Relaxed structures: Al5P4As

Films of Al5P4As with (100) faces were cut to different thicknesses. Each has the bulk's composition, and bare surfaces. Indices refer to the conventional cell of the ordered crystal (Imm2). On the cubic axes of the simpler crystal in which P and As aren't told apart, (100) is of the type {110}. The in-plane lattice was held at the bulk's, and all atoms relaxed.

The (100) surface of Al5P4As (Imm2), 3.9 Å film, relaxed in r2SCAN (VASP):
20
Lattice="5.5105 0 0 0 19.487 0 0 0 14.9501" pbc="T T F"
As 1.602 9.744 6.131
P 1.603 5.809 6.343
P 1.603 13.678 6.343
P 1.601 1.936 6.422
P 1.601 17.551 6.422
Al 2.531 3.89 7.247
Al 2.54 7.765 7.153
Al 2.54 11.722 7.153
Al 2.531 15.597 7.247
Al 2.509 0 7.318
Al 5.265 9.744 7.632
Al 5.287 5.853 7.704
Al 5.287 13.634 7.704
Al 5.295 1.978 7.797
Al 5.295 17.509 7.797
P 4.357 7.808 8.528
P 4.357 11.68 8.528
P 4.359 3.934 8.607
P 4.359 15.553 8.607
As 4.357 0 8.819

The (100) surface of Al5P4As (Imm2), 3.9 Å film, relaxed in PBEsol (GPAW):
20
Lattice="5.5121 0 0 0 19.5079 0 0 0 14.9501" pbc="T T F"
As 1.615 9.754 6.101
P 1.612 5.814 6.316
P 1.612 13.693 6.316
P 1.611 1.936 6.396
P 1.611 17.572 6.396
Al 2.531 7.775 7.177
Al 2.531 11.733 7.177
Al 2.5 0 7.349
Al 2.523 3.894 7.271
Al 2.523 15.614 7.271
Al 5.256 9.754 7.602
Al 5.279 5.86 7.679
Al 5.279 13.648 7.679
Al 5.287 1.979 7.773
Al 5.287 17.529 7.773
P 4.368 3.939 8.635
P 4.367 7.818 8.554
P 4.367 11.69 8.554
P 4.368 15.568 8.635
As 4.371 0 8.849

The (100) surface of Al5P4As (Imm2), 5.8 Å film, relaxed in r2SCAN (VASP):
30
Lattice="5.5105 0 0 0 19.487 0 0 0 16.9001" pbc="T T F"
As 1.36 9.744 6.232
P 1.381 1.97 6.34
P 1.381 17.517 6.34
P 1.397 5.822 6.359
P 1.397 13.665 6.359
Al 2.489 0 6.838
Al 2.558 3.889 6.871
Al 2.565 7.753 6.865
Al 2.565 11.734 6.865
Al 2.558 15.598 6.871
As 4.317 0 8.45
Al 0.242 2.003 8.45
P 4.314 3.912 8.45
Al 0.222 5.844 8.45
P 4.316 7.783 8.45
Al 0.186 9.744 8.45
P 4.316 11.704 8.45
Al 0.222 13.643 8.45
P 4.314 15.575 8.45
Al 0.242 17.484 8.45
Al 2.558 3.889 10.029
Al 2.565 7.753 10.035
Al 2.565 11.734 10.035
Al 2.558 15.598 10.029
Al 2.489 0 10.062
P 1.397 5.822 10.541
P 1.397 13.665 10.541
P 1.381 1.97 10.56
P 1.381 17.517 10.56
As 1.36 9.744 10.668

The (100) surface of Al5P4As (Imm2), 5.8 Å film, relaxed in PBEsol (GPAW):
30
Lattice="5.5121 0 0 0 19.5079 0 0 0 16.9001" pbc="T T F"
As 1.345 9.754 6.211
P 1.368 1.974 6.316
P 1.383 5.828 6.337
P 1.383 13.68 6.337
P 1.368 17.534 6.316
Al 2.481 0 6.856
Al 2.553 3.893 6.886
Al 2.558 7.762 6.882
Al 2.558 11.746 6.882
Al 2.553 15.614 6.886
As 4.339 0 8.45
Al 0.269 2.011 8.45
P 4.332 3.92 8.45
Al 0.245 5.852 8.45
P 4.334 7.792 8.45
Al 0.211 9.754 8.45
P 4.334 11.716 8.45
Al 0.245 13.656 8.45
P 4.332 15.588 8.45
Al 0.269 17.497 8.45
Al 2.481 0 10.044
Al 2.553 3.893 10.014
Al 2.558 7.762 10.018
Al 2.558 11.746 10.018
Al 2.553 15.614 10.014
P 1.368 1.974 10.584
P 1.383 5.828 10.564
P 1.383 13.68 10.564
P 1.368 17.534 10.584
As 1.345 9.754 10.689

The (100) surface of Al5P4As (Imm2), 7.8 Å film, relaxed in r2SCAN (VASP):
40
Lattice="5.5105 0 0 0 19.487 0 0 0 18.85" pbc="T T F"
As 1.364 9.744 6.182
P 1.376 1.968 6.349
P 1.392 5.813 6.348
P 1.392 13.674 6.348
P 1.376 17.519 6.349
Al 2.435 0 6.951
Al 2.506 3.886 6.981
Al 2.496 7.753 6.953
Al 2.496 11.734 6.953
Al 2.506 15.601 6.981
Al 0.139 5.843 8.337
Al 0.084 9.744 8.282
Al 0.139 13.645 8.337
Al 0.161 1.999 8.361
Al 0.161 17.488 8.361
As 4.26 0 8.513
P 4.262 3.912 8.508
P 4.26 7.777 8.474
P 4.26 11.71 8.474
P 4.262 15.575 8.508
P 1.507 5.831 10.342
As 1.504 9.744 10.337
P 1.507 13.656 10.342
P 1.505 1.966 10.377
P 1.505 17.521 10.377
Al 2.894 3.901 10.513
Al 2.917 7.744 10.489
Al 2.917 11.743 10.489
Al 2.894 15.586 10.513
Al 2.84 0 10.568
Al 5.251 1.991 11.897
Al 5.261 5.858 11.869
Al 5.191 9.744 11.899
Al 5.261 13.629 11.869
Al 5.251 17.496 11.897
P 4.147 3.931 12.502
P 4.132 7.775 12.501
P 4.132 11.712 12.501
P 4.147 15.556 12.502
As 4.119 0 12.668

The (100) surface of Al5P4As (Imm2), 7.8 Å film, relaxed in PBEsol (GPAW):
40
Lattice="5.5121 0 0 0 19.5079 0 0 0 18.85" pbc="T T F"
As 1.357 9.754 6.151
P 1.366 1.971 6.325
P 1.383 5.817 6.321
P 1.383 13.691 6.321
P 1.366 17.537 6.325
Al 2.42 0 6.985
Al 2.494 3.89 7.01
Al 2.48 7.762 6.982
Al 2.48 11.746 6.982
Al 2.494 15.618 7.01
Al 0.151 5.849 8.329
Al 0.096 9.754 8.268
Al 0.151 13.659 8.329
Al 0.175 2.005 8.358
Al 0.175 17.503 8.358
As 4.274 0 8.53
P 4.275 3.918 8.522
P 4.274 7.785 8.481
P 4.274 11.722 8.481
P 4.275 15.59 8.522
P 1.519 5.836 10.328
As 1.518 9.754 10.32
P 1.519 13.672 10.328
P 1.518 1.968 10.369
P 1.518 17.539 10.369
Al 2.907 3.905 10.521
Al 2.931 7.749 10.492
Al 2.931 11.759 10.492
Al 2.907 15.603 10.521
Al 2.852 0 10.582
Al 5.25 5.864 11.84
Al 5.25 13.644 11.84
Al 5.236 1.992 11.868
Al 5.176 9.754 11.865
Al 5.236 17.516 11.868
P 4.139 3.937 12.53
P 4.122 7.783 12.526
P 4.122 11.725 12.526
P 4.139 15.571 12.53
As 4.113 0 12.699
